Relaxed structures: Zn4Sn2SiGeN8

In Zn4Sn2SiGeN8, a fraction x of the Sn atoms was replaced by Zr. Every composition used one cell of 16 atoms with 2 of these sites, and the atoms and the lattice relaxed.

Zn4ZrSnSiGeN8 (P1), relaxed in PBE (VASP):
16
Lattice="-0.0091 -5.338 -0.0087 5.6951 0.0117 0.0091 0.0338 5.3375 6.5886" pbc="T T T"
N 4.639 -4.742 0.602
Zr 4.736 -2.644 0.784
Zn 0.998 0.007 0.806
N 1.017 -2.053 0.946
Ge 1.893 -2.66 2.491
N 3.663 -2.065 2.464
Zn 3.762 0.011 2.456
N 1.85 0.795 2.473
Zn 4.701 2.677 4.127
N 1.002 3.252 4.058
Sn 0.969 0.006 4.169
N 4.663 0.606 4.287
Si 3.83 0.003 5.745
N 2.166 0.613 5.77
Zn 2.008 2.679 5.781
N 3.86 3.585 5.752

Zn4Zr2SiGeN8 (P1), relaxed in PBE (VASP):
16
Lattice="-0.0004 -5.2986 -0.0147 5.7594 0.0025 -0.001 0.0135 5.3055 6.5825" pbc="T T T"
N 4.711 -4.72 0.607
Zr 4.798 -2.624 0.782
Zn 1.01 0.011 0.791
N 1.03 -2.049 0.919
Ge 1.927 -2.647 2.455
N 3.7 -2.058 2.453
Zn 3.796 0.017 2.468
N 1.869 0.774 2.469
N 1.01 -2.056 4.003
Zn 4.743 2.658 4.123
Zr 0.954 0.03 4.157
N 4.699 0.594 4.299
Si 3.849 0.017 5.741
N 2.183 0.59 5.748
N 3.881 3.553 5.747
Zn 2.019 2.665 5.758
